Relaxed structures: Sr2SnO4

The amount of V in Sr2SnO4 was varied, by putting it in place of one Sr atom in cells of 42 and 14 atoms. In each cell the atoms and the lattice relaxed.

V substituting for Sr in Sr2SnO4 (Cmce), 8.33% V, spin-polarized, relaxed in HSE06:
42
Lattice="-5.7308 0.1056 -5.7801 -2.9297 6.2266 5.7311 2.7986 6.2556 -5.8261" pbc="T T T"
Sr -2.908 4.505 -8.792
Sn -0.028 6.322 -8.653
Sr -3.101 8.171 -8.727
O -4.188 6.171 -7.37
O -1.234 6.408 -6.999
O -5.47 2.104 -6.094
O -2.742 8.392 -6.064
Sn -5.725 0.12 -5.784
Sr -5.685 4.459 -5.807
Sn -2.889 6.337 -5.788
Sr 0.006 4.507 -5.729
O -2.846 4.3 -5.626
O -5.829 10.567 -5.554
O -4.489 6.554 -4.535
O 1.313 6.43 -4.444
O -4.373 0.327 -4.165
O -1.706 6.438 -4.12
O -5.769 4.267 -3.285
O -0.043 4.237 -3.182
O -3.164 10.527 -3.13
Sr -2.861 4.466 -3.008
Sn -5.802 6.278 -2.965
Sn -0.061 6.275 -2.93
Sr -3.008 8.14 -2.828
O -5.843 8.316 -2.744
O -2.711 2.106 -2.473
O -0.027 8.265 -2.532
O -1.345 12.197 -1.717
O -4.239 6.146 -1.643
O -7.075 6.036 -1.381
O -1.373 5.967 -1.332
V -3.548 2.238 -0.636
O -2.852 8.268 -0.278
Sr -5.842 8.123 -0.19
Sn -2.956 6.211 -0.061
Sr -0.228 8.07 -0.067
O -3.133 4.117 0.139
Sr -5.845 4.499 0.127
O -4.498 6.455 1.277
O -1.657 6.305 1.507
Sr -2.843 4.328 2.725
Sr -2.945 8.07 2.907

V substituting for Sr in Sr2SnO4 (Cmce), 8.33% V, spin-polarized, relaxed in PBEsol:
42
Lattice="-5.7425 0.1347 -5.7989 -2.9511 6.1988 5.733 2.7833 6.2368 -5.8563" pbc="T T T"
Sr -2.94 4.511 -8.851
Sr -3.152 8.172 -8.767
Sn -0.05 6.316 -8.676
O -4.19 6.144 -7.419
O -1.186 6.475 -6.957
O -5.45 2.134 -6.156
O -2.731 8.415 -6.138
Sr -5.679 4.467 -5.853
Sn -5.737 0.15 -5.808
Sr -0.007 4.504 -5.756
Sn -2.899 6.337 -5.813
O -2.84 4.288 -5.637
O -5.855 10.537 -5.579
O -4.532 6.587 -4.588
O 1.293 6.406 -4.476
O -4.389 0.393 -4.163
O -1.769 6.455 -4.095
O -5.832 4.259 -3.372
O -0.075 4.206 -3.234
O -3.27 10.493 -3.168
Sr -2.87 4.464 -3.041
Sn -5.838 6.271 -3.002
Sn -0.084 6.256 -2.951
Sr -3.088 8.131 -2.846
O -5.865 8.319 -2.752
O -0.009 8.246 -2.516
O -2.689 2.137 -2.403
O -1.362 12.099 -1.771
O -4.26 6.102 -1.685
O -7.095 6 -1.398
O -1.38 5.906 -1.331
V -3.597 2.311 -0.676
O -2.875 8.261 -0.33
Sr -5.877 8.104 -0.226
Sn -2.988 6.193 -0.083
Sr -0.281 8.035 -0.086
Sr -5.895 4.512 0.138
O -3.166 4.05 0.152
O -4.545 6.46 1.254
O -1.705 6.311 1.507
Sr -2.824 4.293 2.708
Sr -2.98 8.033 2.903

V substituting for Sr in Sr2SnO4 (Cmce), 8.33% V, spin-polarized, relaxed in r2SCAN:
42
Lattice="-5.7295 0.1067 -5.7749 -2.9263 6.2562 5.7226 2.7978 6.2901 -5.8213" pbc="T T T"
Sr -2.915 4.527 -8.774
Sr -3.091 8.218 -8.737
Sn -0.029 6.352 -8.646
O -4.189 6.233 -7.365
O -1.227 6.456 -6.988
O -5.474 2.12 -6.061
O -2.734 8.438 -6.037
Sn -5.724 0.122 -5.777
Sr -5.697 4.483 -5.814
Sn -2.886 6.367 -5.787
O -2.849 4.318 -5.655
Sr 0.005 4.529 -5.728
O -5.823 10.617 -5.573
O -4.481 6.576 -4.528
O 1.311 6.447 -4.441
O -4.373 0.308 -4.162
O -1.703 6.44 -4.124
O -5.757 4.29 -3.262
O -0.031 4.254 -3.149
O -3.148 10.574 -3.114
Sr -2.879 4.49 -2.997
Sn -5.799 6.314 -2.966
Sn -0.061 6.308 -2.93
Sr -2.982 8.18 -2.836
O -5.85 8.363 -2.766
O -2.731 2.12 -2.483
O -0.049 8.311 -2.548
O -1.34 12.275 -1.721
O -4.243 6.199 -1.636
O -7.076 6.084 -1.385
O -1.377 6.016 -1.339
V -3.547 2.249 -0.641
O -2.854 8.316 -0.255
Sr -5.829 8.164 -0.187
Sn -2.953 6.247 -0.062
Sr -0.213 8.111 -0.062
O -3.123 4.135 0.115
Sr -5.84 4.523 0.109
O -4.493 6.477 1.278
O -1.649 6.319 1.499
Sr -2.848 4.349 2.728
Sr -2.934 8.107 2.897

V substituting for Sr in Sr2SnO4 (Cmce), 25% V, spin-polarized, relaxed in HSE06:
14
Lattice="6.0678 -0.1931 0.0695 0.0794 0.1861 5.4195 3.2438 -6.4998 -0.1616" pbc="T T T"
Sn 9.266 -6.655 -0.071
V 5.708 -4.707 0.029
O 5.83 -3.119 0.485
O 7.201 -5.562 0.907
O 4.758 -5.63 1.46
O 2.818 -1.901 2.209
Sr 2.907 -4.409 2.521
Sn 6.288 -6.372 2.623
Sr 6.419 -2.156 2.801
O 6.55 -4.522 3.645
O 4.868 -0.399 3.648
O 1.791 -0.429 4.325
O 3.867 -4.347 4.745
Sr 3.494 -1.902 5.292

V substituting for Sr in Sr2SnO4 (Cmce), 25% V, spin-polarized, relaxed in PBEsol:
14
Lattice="6.0312 -0.2144 0.106 0.1112 0.1955 5.4165 3.2464 -6.4916 -0.1541" pbc="T T T"
Sn 9.207 -6.667 -0.016
V 5.7 -4.681 0.063
O 5.781 -3.08 0.55
O 7.207 -5.496 0.931
O 4.755 -5.639 1.456
O 2.821 -1.937 2.21
Sr 2.938 -4.405 2.533
Sn 6.29 -6.385 2.645
Sr 6.399 -2.18 2.84
O 6.568 -4.516 3.691
O 4.871 -0.424 3.671
O 1.782 -0.476 4.333
O 3.917 -4.323 4.732
Sr 3.484 -1.934 5.291

V substituting for Sr in Sr2SnO4 (Cmce), 25% V, spin-polarized, relaxed in r2SCAN:
14
Lattice="6.0482 -0.2107 0.0861 0.094 0.2003 5.4131 3.2506 -6.5411 -0.1685" pbc="T T T"
Sn 9.236 -6.718 -0.053
V 5.707 -4.735 0.032
O 5.826 -3.131 0.492
O 7.212 -5.583 0.906
O 4.761 -5.686 1.453
O 2.836 -1.919 2.225
Sr 2.93 -4.428 2.508
Sn 6.296 -6.416 2.622
Sr 6.4 -2.177 2.817
O 6.556 -4.551 3.636
O 4.867 -0.397 3.662
O 1.783 -0.434 4.328
O 3.881 -4.37 4.74
Sr 3.477 -1.933 5.277
